Relaxed structures: Al4As3Sb

A uniaxial stress strained Al4As3Sb along [0001]. Positive strain is tensile. Indices refer to the conventional cell of the ordered crystal (R3m). On the cubic axes of the simpler crystal in which As and Sb aren't told apart, [0001] is of the type <111>. The atoms and the rest of the lattice relaxed, so that the only stress is the imposed one.

Al4As3Sb (R3m), relaxed in HSE06 (VASP):
{"group": "R3m", "cell": {"a": 4.099, "c": 40.251}, "sites": [["Al", "3a", 0, 0, 0.1862], ["Al", "3a", 0, 0, 0.4389], ["Al", "3a", 0, 0, 0.6918], ["Al", "3a", 0, 0, 0.9334], ["As", "3a", 0, 0, 0.2473], ["As", "3a", 0, 0, 0.5001], ["As", "3a", 0, 0, 0.7529], ["Sb", "3a", 0, 0, 0.9994]]}

Al4As3Sb (R3m), relaxed in N12 (VASP):
{"group": "R3m", "cell": {"a": 4.065, "c": 39.897}, "sites": [["Al", "3a", 0, 0, 0.1861], ["Al", "3a", 0, 0, 0.4388], ["Al", "3a", 0, 0, 0.692], ["Al", "3a", 0, 0, 0.9333], ["As", "3a", 0, 0, 0.2473], ["As", "3a", 0, 0, 0.5001], ["As", "3a", 0, 0, 0.753], ["Sb", "3a", 0, 0, 0.9994]]}

Al4As3Sb (R3m), relaxed in LAK (VASP):
{"group": "R3m", "cell": {"a": 4.146, "c": 40.72}, "sites": [["Al", "3a", 0, 0, 0.0667], ["Al", "3a", 0, 0, 0.308], ["Al", "3a", 0, 0, 0.561], ["Al", "3a", 0, 0, 0.8139], ["As", "3a", 0, 0, 0.2471], ["As", "3a", 0, 0, 0.5], ["As", "3a", 0, 0, 0.7528], ["Sb", "3a", 0, 0, 0.0005]]}

Al4As3Sb (R3m), -2% uniaxial strain along [0001], relaxed in HSE06 (VASP):
{"group": "R3m", "cell": {"a": 4.116, "c": 39.447}, "sites": [["Al", "3a", 0, 0, 0.1859], ["Al", "3a", 0, 0, 0.4386], ["Al", "3a", 0, 0, 0.6915], ["Al", "3a", 0, 0, 0.933], ["As", "3a", 0, 0, 0.2477], ["As", "3a", 0, 0, 0.5004], ["As", "3a", 0, 0, 0.7532], ["Sb", "3a", 0, 0, 0.9996]]}

Al4As3Sb (R3m), -2% uniaxial strain along [0001], relaxed in PBEsol (VASP):
{"group": "R3m", "cell": {"a": 4.121, "c": 39.457}, "sites": [["Al", "3a", 0, 0, 0.067], ["Al", "3a", 0, 0, 0.3084], ["Al", "3a", 0, 0, 0.5614], ["Al", "3a", 0, 0, 0.8142], ["As", "3a", 0, 0, 0.2466], ["As", "3a", 0, 0, 0.4995], ["As", "3a", 0, 0, 0.7523], ["Sb", "3a", 0, 0, 0.0004]]}

Al4As3Sb (R3m), -2% uniaxial strain along [0001], relaxed in r2SCAN (VASP):
{"group": "R3m", "cell": {"a": 4.119, "c": 39.471}, "sites": [["Al", "3a", 0, 0, 0.067], ["Al", "3a", 0, 0, 0.3084], ["Al", "3a", 0, 0, 0.5614], ["Al", "3a", 0, 0, 0.8142], ["As", "3a", 0, 0, 0.2467], ["As", "3a", 0, 0, 0.4996], ["As", "3a", 0, 0, 0.7524], ["Sb", "3a", 0, 0, 0.0004]]}

Al4As3Sb (R3m), -2% uniaxial strain along [0001], relaxed in N12 (VASP):
{"group": "R3m", "cell": {"a": 4.083, "c": 39.101}, "sites": [["Al", "3a", 0, 0, 0.1857], ["Al", "3a", 0, 0, 0.4385], ["Al", "3a", 0, 0, 0.6917], ["Al", "3a", 0, 0, 0.9329], ["As", "3a", 0, 0, 0.2477], ["As", "3a", 0, 0, 0.5004], ["As", "3a", 0, 0, 0.7534], ["Sb", "3a", 0, 0, 0.9996]]}

Al4As3Sb (R3m), -2% uniaxial strain along [0001], relaxed in LAK (VASP):
{"group": "R3m", "cell": {"a": 4.162, "c": 39.906}, "sites": [["Al", "3a", 0, 0, 0.067], ["Al", "3a", 0, 0, 0.3083], ["Al", "3a", 0, 0, 0.5613], ["Al", "3a", 0, 0, 0.8142], ["As", "3a", 0, 0, 0.2468], ["As", "3a", 0, 0, 0.4997], ["As", "3a", 0, 0, 0.7525], ["Sb", "3a", 0, 0, 0.0002]]}

Al4As3Sb (R3m), -1% uniaxial strain along [0001], relaxed in HSE06 (VASP):
{"group": "R3m", "cell": {"a": 4.107, "c": 39.85}, "sites": [["Al", "3a", 0, 0, 0.186], ["Al", "3a", 0, 0, 0.4388], ["Al", "3a", 0, 0, 0.6917], ["Al", "3a", 0, 0, 0.9332], ["As", "3a", 0, 0, 0.2475], ["As", "3a", 0, 0, 0.5002], ["As", "3a", 0, 0, 0.753], ["Sb", "3a", 0, 0, 0.9995]]}

Al4As3Sb (R3m), -1% uniaxial strain along [0001], relaxed in PBEsol (VASP):
{"group": "R3m", "cell": {"a": 4.111, "c": 39.86}, "sites": [["Al", "3a", 0, 0, 0.186], ["Al", "3a", 0, 0, 0.4387], ["Al", "3a", 0, 0, 0.6917], ["Al", "3a", 0, 0, 0.9332], ["As", "3a", 0, 0, 0.2475], ["As", "3a", 0, 0, 0.5003], ["As", "3a", 0, 0, 0.7532], ["Sb", "3a", 0, 0, 0.9994]]}

Al4As3Sb (R3m), -1% uniaxial strain along [0001], relaxed in r2SCAN (VASP):
{"group": "R3m", "cell": {"a": 4.11, "c": 39.874}, "sites": [["Al", "3a", 0, 0, 0.0668], ["Al", "3a", 0, 0, 0.3082], ["Al", "3a", 0, 0, 0.5612], ["Al", "3a", 0, 0, 0.814], ["As", "3a", 0, 0, 0.2469], ["As", "3a", 0, 0, 0.4998], ["As", "3a", 0, 0, 0.7526], ["Sb", "3a", 0, 0, 0.0005]]}

Al4As3Sb (R3m), -1% uniaxial strain along [0001], relaxed in N12 (VASP):
{"group": "R3m", "cell": {"a": 4.074, "c": 39.5}, "sites": [["Al", "3a", 0, 0, 0.1859], ["Al", "3a", 0, 0, 0.4387], ["Al", "3a", 0, 0, 0.6918], ["Al", "3a", 0, 0, 0.9331], ["As", "3a", 0, 0, 0.2475], ["As", "3a", 0, 0, 0.5002], ["As", "3a", 0, 0, 0.7532], ["Sb", "3a", 0, 0, 0.9995]]}

Al4As3Sb (R3m), -1% uniaxial strain along [0001], relaxed in LAK (VASP):
{"group": "R3m", "cell": {"a": 4.154, "c": 40.313}, "sites": [["Al", "3a", 0, 0, 0.186], ["Al", "3a", 0, 0, 0.4388], ["Al", "3a", 0, 0, 0.6918], ["Al", "3a", 0, 0, 0.9332], ["As", "3a", 0, 0, 0.2473], ["As", "3a", 0, 0, 0.5001], ["As", "3a", 0, 0, 0.7531], ["Sb", "3a", 0, 0, 0.9996]]}

Al4As3Sb (R3m), +1% uniaxial strain along [0001], relaxed in HSE06 (VASP):
{"group": "R3m", "cell": {"a": 4.091, "c": 40.655}, "sites": [["Al", "3a", 0, 0, 0.1863], ["Al", "3a", 0, 0, 0.439], ["Al", "3a", 0, 0, 0.692], ["Al", "3a", 0, 0, 0.9336], ["As", "3a", 0, 0, 0.2472], ["As", "3a", 0, 0, 0.4999], ["As", "3a", 0, 0, 0.7527], ["Sb", "3a", 0, 0, 0.9993]]}

Al4As3Sb (R3m), +1% uniaxial strain along [0001], relaxed in PBEsol (VASP):
{"group": "R3m", "cell": {"a": 4.093, "c": 40.665}, "sites": [["Al", "3a", 0, 0, 0.1863], ["Al", "3a", 0, 0, 0.439], ["Al", "3a", 0, 0, 0.692], ["Al", "3a", 0, 0, 0.9335], ["As", "3a", 0, 0, 0.2472], ["As", "3a", 0, 0, 0.5], ["As", "3a", 0, 0, 0.7528], ["Sb", "3a", 0, 0, 0.9992]]}

Al4As3Sb (R3m), +1% uniaxial strain along [0001], relaxed in r2SCAN (VASP):
{"group": "R3m", "cell": {"a": 4.094, "c": 40.679}, "sites": [["Al", "3a", 0, 0, 0.1863], ["Al", "3a", 0, 0, 0.4391], ["Al", "3a", 0, 0, 0.692], ["Al", "3a", 0, 0, 0.9335], ["As", "3a", 0, 0, 0.2472], ["As", "3a", 0, 0, 0.4999], ["As", "3a", 0, 0, 0.7528], ["Sb", "3a", 0, 0, 0.9993]]}

Al4As3Sb (R3m), +1% uniaxial strain along [0001], relaxed in N12 (VASP):
{"group": "R3m", "cell": {"a": 4.057, "c": 40.298}, "sites": [["Al", "3a", 0, 0, 0.1862], ["Al", "3a", 0, 0, 0.439], ["Al", "3a", 0, 0, 0.6921], ["Al", "3a", 0, 0, 0.9335], ["As", "3a", 0, 0, 0.2472], ["As", "3a", 0, 0, 0.4999], ["As", "3a", 0, 0, 0.7528], ["Sb", "3a", 0, 0, 0.9993]]}

Al4As3Sb (R3m), +1% uniaxial strain along [0001], relaxed in LAK (VASP):
{"group": "R3m", "cell": {"a": 4.139, "c": 41.127}, "sites": [["Al", "3a", 0, 0, 0.0666], ["Al", "3a", 0, 0, 0.3079], ["Al", "3a", 0, 0, 0.5609], ["Al", "3a", 0, 0, 0.8138], ["As", "3a", 0, 0, 0.2472], ["As", "3a", 0, 0, 0.5001], ["As", "3a", 0, 0, 0.753], ["Sb", "3a", 0, 0, 0.0005]]}

Al4As3Sb (R3m), +2% uniaxial strain along [0001], relaxed in HSE06 (VASP):
{"group": "R3m", "cell": {"a": 4.083, "c": 41.058}, "sites": [["Al", "3a", 0, 0, 0.0663], ["Al", "3a", 0, 0, 0.3079], ["Al", "3a", 0, 0, 0.5609], ["Al", "3a", 0, 0, 0.8136], ["As", "3a", 0, 0, 0.2474], ["As", "3a", 0, 0, 0.5002], ["As", "3a", 0, 0, 0.7529], ["Sb", "3a", 0, 0, 0.0008]]}

Al4As3Sb (R3m), +2% uniaxial strain along [0001], relaxed in PBEsol (VASP):
{"group": "R3m", "cell": {"a": 4.085, "c": 41.068}, "sites": [["Al", "3a", 0, 0, 0.1864], ["Al", "3a", 0, 0, 0.4392], ["Al", "3a", 0, 0, 0.6921], ["Al", "3a", 0, 0, 0.9337], ["As", "3a", 0, 0, 0.2471], ["As", "3a", 0, 0, 0.4998], ["As", "3a", 0, 0, 0.7526], ["Sb", "3a", 0, 0, 0.9991]]}

Al4As3Sb (R3m), +2% uniaxial strain along [0001], relaxed in r2SCAN (VASP):
{"group": "R3m", "cell": {"a": 4.086, "c": 41.082}, "sites": [["Al", "3a", 0, 0, 0.1864], ["Al", "3a", 0, 0, 0.4392], ["Al", "3a", 0, 0, 0.6922], ["Al", "3a", 0, 0, 0.9336], ["As", "3a", 0, 0, 0.247], ["As", "3a", 0, 0, 0.4998], ["As", "3a", 0, 0, 0.7526], ["Sb", "3a", 0, 0, 0.9992]]}

Al4As3Sb (R3m), +2% uniaxial strain along [0001], relaxed in N12 (VASP):
{"group": "R3m", "cell": {"a": 4.048, "c": 40.697}, "sites": [["Al", "3a", 0, 0, 0.0663], ["Al", "3a", 0, 0, 0.308], ["Al", "3a", 0, 0, 0.5608], ["Al", "3a", 0, 0, 0.8135], ["As", "3a", 0, 0, 0.2475], ["As", "3a", 0, 0, 0.5002], ["As", "3a", 0, 0, 0.7529], ["Sb", "3a", 0, 0, 0.0009]]}

Al4As3Sb (R3m), +2% uniaxial strain along [0001], relaxed in LAK (VASP):
{"group": "R3m", "cell": {"a": 4.132, "c": 41.535}, "sites": [["Al", "3a", 0, 0, 0.0665], ["Al", "3a", 0, 0, 0.3078], ["Al", "3a", 0, 0, 0.5608], ["Al", "3a", 0, 0, 0.8137], ["As", "3a", 0, 0, 0.2473], ["As", "3a", 0, 0, 0.5003], ["As", "3a", 0, 0, 0.7531], ["Sb", "3a", 0, 0, 0.0006]]}

Al4As3Sb (R3m), +2% uniaxial strain along [0001], other dimensions held, relaxed in HSE06 (VASP):
{"group": "R3m", "cell": {"a": 4.099, "c": 41.058}, "sites": [["Al", "3a", 0, 0, 0.0663], ["Al", "3a", 0, 0, 0.308], ["Al", "3a", 0, 0, 0.5609], ["Al", "3a", 0, 0, 0.8136], ["As", "3a", 0, 0, 0.2474], ["As", "3a", 0, 0, 0.5002], ["As", "3a", 0, 0, 0.7529], ["Sb", "3a", 0, 0, 0.0007]]}

Al4As3Sb (R3m), +2% uniaxial strain along [0001], other dimensions held, relaxed in PBEsol (VASP):
{"group": "R3m", "cell": {"a": 4.102, "c": 41.068}, "sites": [["Al", "3a", 0, 0, 0.1864], ["Al", "3a", 0, 0, 0.4391], ["Al", "3a", 0, 0, 0.692], ["Al", "3a", 0, 0, 0.9336], ["As", "3a", 0, 0, 0.2471], ["As", "3a", 0, 0, 0.4998], ["As", "3a", 0, 0, 0.7527], ["Sb", "3a", 0, 0, 0.9992]]}

Al4As3Sb (R3m), +2% uniaxial strain along [0001], other dimensions held, relaxed in r2SCAN (VASP):
{"group": "R3m", "cell": {"a": 4.102, "c": 41.082}, "sites": [["Al", "3a", 0, 0, 0.1864], ["Al", "3a", 0, 0, 0.4391], ["Al", "3a", 0, 0, 0.6921], ["Al", "3a", 0, 0, 0.9336], ["As", "3a", 0, 0, 0.2471], ["As", "3a", 0, 0, 0.4998], ["As", "3a", 0, 0, 0.7527], ["Sb", "3a", 0, 0, 0.9993]]}

Al4As3Sb (R3m), +2% uniaxial strain along [0001], other dimensions held, relaxed in N12 (VASP):
{"group": "R3m", "cell": {"a": 4.065, "c": 40.697}, "sites": [["Al", "3a", 0, 0, 0.1865], ["Al", "3a", 0, 0, 0.4391], ["Al", "3a", 0, 0, 0.692], ["Al", "3a", 0, 0, 0.9336], ["As", "3a", 0, 0, 0.2472], ["As", "3a", 0, 0, 0.4999], ["As", "3a", 0, 0, 0.7526], ["Sb", "3a", 0, 0, 0.9992]]}

Al4As3Sb (R3m), +2% uniaxial strain along [0001], other dimensions held, relaxed in LAK (VASP):
{"group": "R3m", "cell": {"a": 4.146, "c": 41.535}, "sites": [["Al", "3a", 0, 0, 0.1863], ["Al", "3a", 0, 0, 0.4392], ["Al", "3a", 0, 0, 0.6922], ["Al", "3a", 0, 0, 0.9335], ["As", "3a", 0, 0, 0.247], ["As", "3a", 0, 0, 0.4998], ["As", "3a", 0, 0, 0.7527], ["Sb", "3a", 0, 0, 0.9995]]}
